Relaxed structures: MnPtNiGa

Hydrostatic pressure was applied to MnPtNiGa. The atoms and the lattice relaxed at each pressure.

MnPtNiGa (F-43m), spin-polarized, unstable to distortion according to a learned potential, relaxed in PBEsol (VASP):
{"group": "F-43m", "cell": {"a": 5.951}, "sites": [["Ga", "4a", 0, 0, 0], ["Mn", "4b", 0, 0, 0.5], ["Ni", "4d", 0.25, 0.25, 0.75], ["Pt", "4c", 0.25, 0.25, 0.25]]}

MnPtNiGa (F-43m), at 4 GPa, spin-polarized, relaxed in PBEsol (VASP):
{"group": "F-43m", "cell": {"a": 5.911}, "sites": [["Ga", "4a", 0, 0, 0], ["Mn", "4b", 0, 0, 0.5], ["Ni", "4d", 0.25, 0.25, 0.75], ["Pt", "4c", 0.25, 0.25, 0.25]]}

MnPtNiGa (F-43m), at 8 GPa, spin-polarized, relaxed in PBEsol (VASP):
{"group": "F-43m", "cell": {"a": 5.875}, "sites": [["Ga", "4a", 0, 0, 0], ["Mn", "4b", 0, 0, 0.5], ["Ni", "4d", 0.25, 0.25, 0.75], ["Pt", "4c", 0.25, 0.25, 0.25]]}

MnPtNiGa (F-43m), at 12 GPa, spin-polarized, relaxed in PBEsol (VASP):
{"group": "F-43m", "cell": {"a": 5.843}, "sites": [["Ga", "4a", 0, 0, 0], ["Mn", "4b", 0, 0, 0.5], ["Ni", "4d", 0.25, 0.25, 0.75], ["Pt", "4c", 0.25, 0.25, 0.25]]}
